Relaxed structures: ScInGa2O6

One point defect at a time was put into ScInGa2O6: Ga vacancy; Sc-on-Ga antisite; Sc interstitial. The perfect cell has 30 atoms. Its lattice was held, and the atoms relaxed.

ScInGa2O6 (P-3m1), relaxed in PBEsol (Quantum ESPRESSO):
{"group": "P-3m1", "cell": {"a": 3.308, "c": 11.855}, "sites": [["Ga", "2d", "1/3", "2/3", 0.2554], ["In", "1a", 0, 0, 0], ["O", "2c", 0, 0, 0.2571], ["O", "2d", "1/3", "2/3", 0.0897], ["O", "2d", "1/3", "2/3", 0.4191], ["Sc", "1b", 0, 0, 0.5]]}

A neutral Ga vacancy in ScInGa2O6 (P-3m1), 30-atom cell, spin-polarized, relaxed in PBEsol (Quantum ESPRESSO):
{"group": "P31m", "cell": {"a": 5.73, "c": 11.855}, "sites": [["Ga", "2b", "1/3", "2/3", 0.2518], ["Ga", "3c", 0, 0.3336, 0.7428], ["In", "3c", 0, 0.6688, 0.9992], ["O", "1a", 0, 0, 0.0827], ["O", "1a", 0, 0, 0.4291], ["O", "2b", "1/3", "2/3", 0.0879], ["O", "2b", "1/3", "2/3", 0.4234], ["O", "3c", 0, 0.3324, 0.5797], ["O", "3c", 0, 0.3372, 0.9078], ["O", "3c", 0, 0.6446, 0.2716], ["O", "3c", 0, 0.6668, 0.7411], ["Sc", "3c", 0, 0.666, 0.4936]]}

A neutral Sc-on-Ga antisite in ScInGa2O6 (P-3m1), 30-atom cell, relaxed in PBEsol (Quantum ESPRESSO):
{"group": "P31m", "cell": {"a": 5.73, "c": 11.855}, "sites": [["Ga", "2b", "1/3", "2/3", 0.256], ["Ga", "3c", 0, 0.3339, 0.745], ["In", "3c", 0, 0.6655, 0.9975], ["O", "1a", 0, 0, 0.082], ["O", "1a", 0, 0, 0.4262], ["O", "2b", "1/3", "2/3", 0.0882], ["O", "2b", "1/3", "2/3", 0.4208], ["O", "3c", 0, 0.3349, 0.9086], ["O", "3c", 0, 0.3353, 0.5825], ["O", "3c", 0, 0.6535, 0.256], ["O", "3c", 0, 0.6676, 0.7418], ["Sc", "1a", 0, 0, 0.256], ["Sc", "3c", 0, 0.6659, 0.504]]}

A neutral Sc interstitial in ScInGa2O6 (P-3m1), 30-atom cell, spin-polarized, relaxed in PBEsol (Quantum ESPRESSO):
{"group": "P31m", "cell": {"a": 5.73, "c": 11.855}, "sites": [["Ga", "1a", 0, 0, 0.7435], ["Ga", "2b", "1/3", "2/3", 0.7388], ["Ga", "3c", 0, 0.6107, 0.2774], ["In", "3c", 0, 0.3484, 0.9817], ["O", "1a", 0, 0, 0.5818], ["O", "1a", 0, 0, 0.9045], ["O", "2b", "1/3", "2/3", 0.5825], ["O", "2b", "1/3", "2/3", 0.8985], ["O", "3c", 0, 0.2838, 0.2617], ["O", "3c", 0, 0.3318, 0.7345], ["O", "3c", 0, 0.6541, 0.4332], ["O", "3c", 0, 0.6763, 0.0813], ["Sc", "1a", 0, 0, 0.1528], ["Sc", "3c", 0, 0.3309, 0.5134]]}
